Computed properties of BaCaCu2As2 (P-3m1)

This crystal was built from BaCaAg2As2 (P-3m1) by replacing Ag by Cu.

Method
The geometry is from r2SCAN (VASP, 520 eV cutoff) under symmetry constraints. Single-point runs followed with HLE17 (VASP). Values from PBEsol (GPAW) and the machine-learned potential PET-OMAD-S follow a separate relaxation.

Computing times, on virtual CPUs of a shared Intel Xeon server
Method | k-points | One run
r2SCAN (VASP) | 10×10×5 | not given
r2SCAN (GPAW) | 10×10×5 | 2.1 min on 8 CPUs
PBEsol (GPAW) | 10×10×5 | 3 min on 2 CPUs
r2SCAN+D3(BJ) (GPAW) | 10×10×5 | 5.9 min on 4 CPUs
HLE17 (VASP) | 10×10×5 | not given
HSE06 (VASP) | 10×10×6 | not given
PET-OMAD-S | n/a | under 1 s on 1 CPU
One run is the wall time to compute the 6-atom cell from scratch, at fixed geometry with those k-points, plus any analysis of its bands, orbitals and charges, which differs between methods. HSE06 (VASP) takes its exact exchange from every second k-point along each axis.

HLE17 is the meta-GGA TPSS with its exchange raised by a quarter and its correlation halved, for band gaps. The density of states is a broadened average over interpolated bands, and can be 20% or more from the value at the Fermi level itself.

Properties
Band gap (eV): r2SCAN gives 0.00, PBEsol gives 0.00, HLE17 gives 0.19
Formation energy (eV/atom): r2SCAN gives −0.930, PBEsol gives −0.790, PET-OMAD-S gives −0.787
Volume per atom (Å³): r2SCAN gives 22.35, PBEsol gives 21.79, PET-OMAD-S gives 21.67
Bulk modulus (GPa): PET-OMAD-S gives 61
Density of states at E_F (states/eV per atom): r2SCAN gives 0.10, PBEsol gives 0.15

It has no band gap in r2SCAN, and the states at the Fermi level are mainly Cu d, Ba d and As p.

Stability
At 0 K, PET-OMAD-S finds no imaginary vibration in a supercell of 24 atoms.

Structure
data_BaCaCu2As2
_symmetry_space_group_name_H-M 'P-3m1'
_symmetry_Int_Tables_number 164
_cell_length_a 4.252
_cell_length_b 4.252
_cell_length_c 8.565
_cell_angle_alpha 90
_cell_angle_beta 90
_cell_angle_gamma 120
loop_
_atom_site_label
_atom_site_fract_x
_atom_site_fract_y
_atom_site_fract_z
Ca1 0 0 0.5
As1 0.6667 0.3333 0.2727
Cu1 0.3333 0.6667 0.2791
Ba1 0 0 0